Relaxed structures: Hf2Ti3N4

In Hf2Ti3N4, one N atom in 16 (site 2 of 2) was replaced by C, O or P. All runs used one cell of 36 atoms, in which the atoms and the lattice relaxed.

Hf2Ti3N4 (P-3m1), relaxed in r2SCAN+D3(BJ):
{"group": "P-3m1", "cell": {"a": 3.085, "c": 12.368}, "sites": [["Hf", "2d", "1/3", "2/3", 0.2048], ["N", "2c", 0, 0, 0.3112], ["N", "2d", "1/3", "2/3", 0.9024], ["Ti", "1a", 0, 0, 0], ["Ti", "2d", "1/3", "2/3", 0.5943]]}

Hf2Ti3N4 (P-3m1), relaxed in HSE12:
{"group": "P-3m1", "cell": {"a": 3.079, "c": 12.361}, "sites": [["Hf", "2d", "1/3", "2/3", 0.2046], ["N", "2c", 0, 0, 0.3119], ["N", "2d", "1/3", "2/3", 0.9036], ["Ti", "1a", 0, 0, 0], ["Ti", "2d", "1/3", "2/3", 0.5939]]}

C substituting for N (site 2 of 2) in Hf2Ti3N4 (P-3m1), 1 in 16, relaxed in r2SCAN:
{"group": "P3m1", "cell": {"a": 6.202, "c": 12.435}, "sites": [["C", "1a", 0, 0, 0.9034], ["Hf", "1a", 0, 0, 0.2048], ["Hf", "1b", "1/3", "2/3", 0.7955], ["Hf", "3d", 0.3325, 0.1663, 0.7956], ["Hf", "3d", 0.5001, 0.0002, 0.2054], ["N", "1b", "1/3", "2/3", 0.0991], ["N", "1c", "2/3", "1/3", 0.3108], ["N", "1c", "2/3", "1/3", 0.6871], ["N", "3d", 0.0004, 0.5002, 0.9025], ["N", "3d", 0.1668, 0.3336, 0.3106], ["N", "3d", 0.1675, 0.3351, 0.6886], ["N", "3d", 0.3341, 0.1671, 0.0987], ["Ti", "1a", 0, 0, 0.5941], ["Ti", "1b", "1/3", "2/3", 0.4052], ["Ti", "1c", "2/3", "1/3", 0.0002], ["Ti", "3d", 0.1639, 0.3278, 0.9988], ["Ti", "3d", 0.3332, 0.1666, 0.4053], ["Ti", "3d", 0.5002, 0.0004, 0.5944]]}

C substituting for N (site 2 of 2) in Hf2Ti3N4 (P-3m1), 1 in 16, relaxed in PBEsol:
{"group": "P3m1", "cell": {"a": 6.164, "c": 12.35}, "sites": [["C", "1a", 0, 0, 0.904], ["Hf", "1a", 0, 0, 0.2048], ["Hf", "1b", "1/3", "2/3", 0.7954], ["Hf", "3d", 0.3332, 0.1666, 0.7954], ["Hf", "3d", 0.5001, 0.0003, 0.2054], ["N", "1b", "1/3", "2/3", 0.0981], ["N", "1c", "2/3", "1/3", 0.313], ["N", "1c", "2/3", "1/3", 0.685], ["N", "3d", 0.0004, 0.5002, 0.9034], ["N", "3d", 0.1668, 0.3335, 0.3127], ["N", "3d", 0.1673, 0.3346, 0.6867], ["N", "3d", 0.334, 0.167, 0.0976], ["Ti", "1a", 0, 0, 0.5956], ["Ti", "1b", "1/3", "2/3", 0.4039], ["Ti", "1c", "2/3", "1/3", 0.0002], ["Ti", "3d", 0.1646, 0.3292, 0.9991], ["Ti", "3d", 0.3331, 0.1665, 0.4041], ["Ti", "3d", 0.5001, 0.0002, 0.5956]]}

C substituting for N (site 2 of 2) in Hf2Ti3N4 (P-3m1), 1 in 16, relaxed in r2SCAN+D3(BJ):
{"group": "P3m1", "cell": {"a": 6.177, "c": 12.388}, "sites": [["C", "1a", 0, 0, 0.9034], ["Hf", "1a", 0, 0, 0.2049], ["Hf", "1b", "1/3", "2/3", 0.7953], ["Hf", "3d", 0.3326, 0.1663, 0.7954], ["Hf", "3d", 0.5001, 0.0003, 0.2056], ["N", "1b", "1/3", "2/3", 0.099], ["N", "1c", "2/3", "1/3", 0.3113], ["N", "1c", "2/3", "1/3", 0.6866], ["N", "3d", 0.0004, 0.5002, 0.9026], ["N", "3d", 0.1668, 0.3335, 0.3111], ["N", "3d", 0.1675, 0.335, 0.6882], ["N", "3d", 0.3341, 0.1671, 0.0985], ["Ti", "1a", 0, 0, 0.5938], ["Ti", "1b", "1/3", "2/3", 0.4056], ["Ti", "1c", "2/3", "1/3", 0.0002], ["Ti", "3d", 0.1641, 0.3282, 0.9989], ["Ti", "3d", 0.3332, 0.1666, 0.4057], ["Ti", "3d", 0.5002, 0.0003, 0.594]]}

C substituting for N (site 2 of 2) in Hf2Ti3N4 (P-3m1), 1 in 16, relaxed in HSE06:
{"group": "P3m1", "cell": {"a": 6.177, "c": 12.39}, "sites": [["C", "1a", 0, 0, 0.9043], ["Hf", "1a", 0, 0, 0.2047], ["Hf", "1b", "1/3", "2/3", 0.7958], ["Hf", "3d", 0.3325, 0.1663, 0.7956], ["Hf", "3d", 0.5002, 0.0004, 0.2055], ["N", "1b", "1/3", "2/3", 0.0981], ["N", "1c", "2/3", "1/3", 0.3122], ["N", "1c", "2/3", "1/3", 0.6857], ["N", "3d", 0.0003, 0.5002, 0.9037], ["N", "3d", 0.1668, 0.3336, 0.3119], ["N", "3d", 0.1676, 0.3353, 0.6872], ["N", "3d", 0.3341, 0.1671, 0.0977], ["Ti", "1a", 0, 0, 0.5939], ["Ti", "1b", "1/3", "2/3", 0.4055], ["Ti", "1c", "2/3", "1/3", 0.0001], ["Ti", "3d", 0.1633, 0.3266, 0.9987], ["Ti", "3d", 0.3332, 0.1666, 0.4055], ["Ti", "3d", 0.5002, 0.0003, 0.5942]]}

C substituting for N (site 2 of 2) in Hf2Ti3N4 (P-3m1), 1 in 16, relaxed in HSE12:
{"group": "P3m1", "cell": {"a": 6.169, "c": 12.372}, "sites": [["C", "1a", 0, 0, 0.9043], ["Hf", "1a", 0, 0, 0.2049], ["Hf", "1b", "1/3", "2/3", 0.7958], ["Hf", "3d", 0.3323, 0.1662, 0.7955], ["Hf", "3d", 0.5003, 0.0005, 0.2057], ["N", "1b", "1/3", "2/3", 0.0981], ["N", "1c", "2/3", "1/3", 0.3122], ["N", "1c", "2/3", "1/3", 0.6858], ["N", "3d", 0.0003, 0.5001, 0.9039], ["N", "3d", 0.1668, 0.3337, 0.3118], ["N", "3d", 0.1678, 0.3356, 0.6872], ["N", "3d", 0.3341, 0.167, 0.0976], ["Ti", "1a", 0, 0, 0.5934], ["Ti", "1b", "1/3", "2/3", 0.4061], ["Ti", "1c", "2/3", "1/3", 0.0001], ["Ti", "3d", 0.1628, 0.3256, 0.9985], ["Ti", "3d", 0.3332, 0.1666, 0.406], ["Ti", "3d", 0.5002, 0.0003, 0.5936]]}

O substituting for N (site 2 of 2) in Hf2Ti3N4 (P-3m1), 1 in 16, relaxed in r2SCAN:
{"group": "P3m1", "cell": {"a": 6.198, "c": 12.431}, "sites": [["Hf", "1a", 0, 0, 0.2035], ["Hf", "1b", "1/3", "2/3", 0.795], ["Hf", "3d", 0.0007, 0.5003, 0.2051], ["Hf", "3d", 0.3388, 0.1694, 0.7932], ["N", "1b", "1/3", "2/3", 0.1029], ["N", "1c", "2/3", "1/3", 0.3102], ["N", "1c", "2/3", "1/3", 0.6886], ["N", "3d", 0.1659, 0.3318, 0.6897], ["N", "3d", 0.1661, 0.3322, 0.3111], ["N", "3d", 0.3323, 0.1661, 0.0963], ["N", "3d", 0.5007, 0.0014, 0.901], ["O", "1a", 0, 0, 0.901], ["Ti", "1a", 0, 0, 0.5946], ["Ti", "1b", "1/3", "2/3", 0.4051], ["Ti", "1c", "2/3", "1/3", 0.0001], ["Ti", "3d", 0.0001, 0.5001, 0.5948], ["Ti", "3d", 0.1793, 0.3586, 0.0028], ["Ti", "3d", 0.332, 0.166, 0.4056]]}

O substituting for N (site 2 of 2) in Hf2Ti3N4 (P-3m1), 1 in 16, relaxed in PBEsol:
{"group": "P3m1", "cell": {"a": 6.158, "c": 12.349}, "sites": [["Hf", "1a", 0, 0, 0.2039], ["Hf", "1b", "1/3", "2/3", 0.7954], ["Hf", "3d", 0.0005, 0.5002, 0.205], ["Hf", "3d", 0.3383, 0.1691, 0.7932], ["N", "1b", "1/3", "2/3", 0.1012], ["N", "1c", "2/3", "1/3", 0.3123], ["N", "1c", "2/3", "1/3", 0.687], ["N", "3d", 0.1662, 0.3324, 0.6875], ["N", "3d", 0.1663, 0.3325, 0.313], ["N", "3d", 0.3321, 0.1661, 0.0954], ["N", "3d", 0.5006, 0.0013, 0.9021], ["O", "1a", 0, 0, 0.9029], ["Ti", "1a", 0, 0, 0.5958], ["Ti", "1b", "1/3", "2/3", 0.404], ["Ti", "1c", "2/3", "1/3", 0.9997], ["Ti", "3d", 0.0003, 0.5002, 0.5958], ["Ti", "3d", 0.1779, 0.3559, 0.0028], ["Ti", "3d", 0.3322, 0.1661, 0.4044]]}

O substituting for N (site 2 of 2) in Hf2Ti3N4 (P-3m1), 1 in 16, relaxed in r2SCAN+D3(BJ):
{"group": "P3m1", "cell": {"a": 6.173, "c": 12.382}, "sites": [["Hf", "1a", 0, 0, 0.2037], ["Hf", "1b", "1/3", "2/3", 0.7949], ["Hf", "3d", 0.0006, 0.5003, 0.2051], ["Hf", "3d", 0.3387, 0.1694, 0.7932], ["N", "1b", "1/3", "2/3", 0.1026], ["N", "1c", "2/3", "1/3", 0.3107], ["N", "1c", "2/3", "1/3", 0.6882], ["N", "3d", 0.166, 0.3319, 0.6893], ["N", "3d", 0.1661, 0.3323, 0.3116], ["N", "3d", 0.3322, 0.1661, 0.0962], ["N", "3d", 0.5007, 0.0014, 0.9011], ["O", "1a", 0, 0, 0.9015], ["Ti", "1a", 0, 0, 0.5943], ["Ti", "1b", "1/3", "2/3", 0.4055], ["Ti", "1c", "2/3", "1/3", 0.0001], ["Ti", "3d", 0.0001, 0.5001, 0.5944], ["Ti", "3d", 0.1788, 0.3576, 0.0028], ["Ti", "3d", 0.3321, 0.1661, 0.4059]]}

O substituting for N (site 2 of 2) in Hf2Ti3N4 (P-3m1), 1 in 16, relaxed in HSE06:
{"group": "P3m1", "cell": {"a": 6.172, "c": 12.398}, "sites": [["Hf", "1a", 0, 0, 0.2041], ["Hf", "1b", "1/3", "2/3", 0.7943], ["Hf", "3d", 0.001, 0.5005, 0.205], ["Hf", "3d", 0.3386, 0.1693, 0.793], ["N", "1b", "1/3", "2/3", 0.1036], ["N", "1c", "2/3", "1/3", 0.3112], ["N", "1c", "2/3", "1/3", 0.6873], ["N", "3d", 0.1659, 0.3318, 0.6884], ["N", "3d", 0.1662, 0.3324, 0.3126], ["N", "3d", 0.3327, 0.1664, 0.0954], ["N", "3d", 0.501, 0.0019, 0.9015], ["O", "1a", 0, 0, 0.901], ["Ti", "1a", 0, 0, 0.5944], ["Ti", "1b", "1/3", "2/3", 0.4051], ["Ti", "1c", "2/3", "1/3", 0.0004], ["Ti", "3d", 0.1809, 0.3618, 0.0032], ["Ti", "3d", 0.3316, 0.1658, 0.4061], ["Ti", "3d", 0.5001, 0.0001, 0.5944]]}

O substituting for N (site 2 of 2) in Hf2Ti3N4 (P-3m1), 1 in 16, relaxed in HSE12:
{"group": "P3m1", "cell": {"a": 6.163, "c": 12.386}, "sites": [["Hf", "1a", 0, 0, 0.2043], ["Hf", "1b", "1/3", "2/3", 0.7938], ["Hf", "3d", 0.0012, 0.5006, 0.2051], ["Hf", "3d", 0.3386, 0.1693, 0.7929], ["N", "1b", "1/3", "2/3", 0.1045], ["N", "1c", "2/3", "1/3", 0.3109], ["N", "1c", "2/3", "1/3", 0.6873], ["N", "3d", 0.1658, 0.3317, 0.6885], ["N", "3d", 0.1662, 0.3325, 0.3127], ["N", "3d", 0.3329, 0.1665, 0.0952], ["N", "3d", 0.5012, 0.0023, 0.9014], ["O", "1a", 0, 0, 0.9007], ["Ti", "1a", 0, 0, 0.594], ["Ti", "1b", "1/3", "2/3", 0.4054], ["Ti", "1c", "2/3", "1/3", 0.0006], ["Ti", "3d", 0.182, 0.3639, 0.0031], ["Ti", "3d", 0.3314, 0.1657, 0.4067], ["Ti", "3d", 0.5001, 0.0002, 0.5939]]}

P substituting for N (site 2 of 2) in Hf2Ti3N4 (P-3m1), 1 in 16, relaxed in r2SCAN:
{"group": "P3m1", "cell": {"a": 6.261, "c": 12.545}, "sites": [["Hf", "1a", 0, 0, 0.2025], ["Hf", "1b", "1/3", "2/3", 0.7922], ["Hf", "3d", 0.3435, 0.1718, 0.7883], ["Hf", "3d", 0.5001, 0.0002, 0.2083], ["N", "1b", "1/3", "2/3", 0.1125], ["N", "1c", "2/3", "1/3", 0.3115], ["N", "1c", "2/3", "1/3", 0.6814], ["N", "3d", 0.1654, 0.3309, 0.3112], ["N", "3d", 0.1671, 0.3343, 0.6864], ["N", "3d", 0.3412, 0.1706, 0.1015], ["N", "3d", 0.5005, 0.0011, 0.8989], ["P", "1a", 0, 0, 0.9141], ["Ti", "1a", 0, 0, 0.5923], ["Ti", "1b", "1/3", "2/3", 0.4048], ["Ti", "1c", "2/3", "1/3", 0.0046], ["Ti", "3d", 0.0022, 0.5011, 0.5917], ["Ti", "3d", 0.1887, 0.3774, 0.0031], ["Ti", "3d", 0.3305, 0.1652, 0.4053]]}

P substituting for N (site 2 of 2) in Hf2Ti3N4 (P-3m1), 1 in 16, relaxed in PBEsol:
{"group": "P3m1", "cell": {"a": 6.22, "c": 12.454}, "sites": [["Hf", "1a", 0, 0, 0.2031], ["Hf", "1b", "1/3", "2/3", 0.7929], ["Hf", "3d", 0.3444, 0.1722, 0.788], ["Hf", "3d", 0.5002, 0.0004, 0.2081], ["N", "1b", "1/3", "2/3", 0.1112], ["N", "1c", "2/3", "1/3", 0.3136], ["N", "1c", "2/3", "1/3", 0.679], ["N", "3d", 0.1657, 0.3315, 0.3131], ["N", "3d", 0.167, 0.3341, 0.6846], ["N", "3d", 0.3396, 0.1698, 0.0998], ["N", "3d", 0.5003, 0.0005, 0.9004], ["P", "1a", 0, 0, 0.9139], ["Ti", "1a", 0, 0, 0.5939], ["Ti", "1b", "1/3", "2/3", 0.4036], ["Ti", "1c", "2/3", "1/3", 0.0032], ["Ti", "3d", 0.003, 0.5015, 0.5928], ["Ti", "3d", 0.1871, 0.3742, 0.0045], ["Ti", "3d", 0.3306, 0.1653, 0.4039]]}

P substituting for N (site 2 of 2) in Hf2Ti3N4 (P-3m1), 1 in 16, relaxed in r2SCAN+D3(BJ):
{"group": "P3m1", "cell": {"a": 6.234, "c": 12.495}, "sites": [["Hf", "1a", 0, 0, 0.2026], ["Hf", "1b", "1/3", "2/3", 0.7923], ["Hf", "3d", 0.3436, 0.1718, 0.7882], ["Hf", "3d", 0.5001, 0.0002, 0.2084], ["N", "1b", "1/3", "2/3", 0.1125], ["N", "1c", "2/3", "1/3", 0.312], ["N", "1c", "2/3", "1/3", 0.6808], ["N", "3d", 0.1654, 0.3309, 0.3116], ["N", "3d", 0.1672, 0.3343, 0.686], ["N", "3d", 0.3408, 0.1704, 0.1012], ["N", "3d", 0.5007, 0.0013, 0.8991], ["P", "1a", 0, 0, 0.914], ["Ti", "1a", 0, 0, 0.5921], ["Ti", "1b", "1/3", "2/3", 0.4051], ["Ti", "1c", "2/3", "1/3", 0.004], ["Ti", "3d", 0.0023, 0.5012, 0.5915], ["Ti", "3d", 0.1883, 0.3765, 0.0034], ["Ti", "3d", 0.3306, 0.1653, 0.4056]]}

P substituting for N (site 2 of 2) in Hf2Ti3N4 (P-3m1), 1 in 16, relaxed in HSE06:
{"group": "P3m1", "cell": {"a": 6.237, "c": 12.501}, "sites": [["Hf", "1a", 0, 0, 0.2028], ["Hf", "1b", "1/3", "2/3", 0.7911], ["Hf", "3d", 0.0003, 0.5002, 0.2081], ["Hf", "3d", 0.3432, 0.1716, 0.7886], ["N", "1b", "1/3", "2/3", 0.1127], ["N", "1c", "2/3", "1/3", 0.3123], ["N", "1c", "2/3", "1/3", 0.6805], ["N", "3d", 0.1656, 0.3312, 0.3125], ["N", "3d", 0.1669, 0.3338, 0.6852], ["N", "3d", 0.3422, 0.1711, 0.1002], ["N", "3d", 0.5006, 0.0011, 0.8995], ["P", "1a", 0, 0, 0.9156], ["Ti", "1a", 0, 0, 0.5921], ["Ti", "1b", "1/3", "2/3", 0.4047], ["Ti", "1c", "2/3", "1/3", 0.0056], ["Ti", "3d", 0.002, 0.501, 0.5913], ["Ti", "3d", 0.19, 0.38, 0.0029], ["Ti", "3d", 0.33, 0.165, 0.4058]]}

P substituting for N (site 2 of 2) in Hf2Ti3N4 (P-3m1), 1 in 16, relaxed in HSE12:
{"group": "P3m1", "cell": {"a": 6.228, "c": 12.487}, "sites": [["Hf", "1a", 0, 0, 0.2028], ["Hf", "1b", "1/3", "2/3", 0.7907], ["Hf", "3d", 0.0005, 0.5003, 0.2081], ["Hf", "3d", 0.343, 0.1715, 0.7886], ["N", "1b", "1/3", "2/3", 0.1131], ["N", "1c", "2/3", "1/3", 0.312], ["N", "1c", "2/3", "1/3", 0.6808], ["N", "3d", 0.1656, 0.3311, 0.3124], ["N", "3d", 0.1669, 0.3337, 0.6854], ["N", "3d", 0.3428, 0.1714, 0.1002], ["N", "3d", 0.5007, 0.0015, 0.8993], ["P", "1a", 0, 0, 0.916], ["Ti", "1a", 0, 0, 0.5917], ["Ti", "1b", "1/3", "2/3", 0.405], ["Ti", "1c", "2/3", "1/3", 0.006], ["Ti", "3d", 0.0019, 0.5009, 0.5909], ["Ti", "3d", 0.1907, 0.3813, 0.0028], ["Ti", "3d", 0.3299, 0.1649, 0.4063]]}
